Relaxed structures: GeSi5N8

One point defect at a time was put into GeSi5N8: N vacancy (next to 1 Ge and 2 Si); Si vacancy (site 1 of 2); Ge-on-Si antisite (site 2 of 2). The perfect cell has 28 atoms. Its lattice was held, and the atoms relaxed.

A neutral Ge-on-Si antisite (site 2 of 2) in GeSi5N8 (I-4), 28-atom cell, relaxed in PBE (VASP):
{"group": "P-4", "cell": {"a": 6.536, "c": 6.585}, "sites": [["Ge", "1a", 0, 0, 0], ["Ge", "2g", 0, 0.5, 0.2467], ["N", "4h", 0.0338, 0.2715, 0.4087], ["N", "4h", 0.0339, 0.2321, 0.8382], ["N", "4h", 0.2297, 0.5362, 0.0874], ["N", "4h", 0.2819, 0.5347, 0.6517], ["Si", "1d", 0.5, 0.5, 0.5], ["Si", "4h", 0.1217, 0.7486, 0.6226], ["Si", "4h", 0.2515, 0.3843, 0.8709]]}
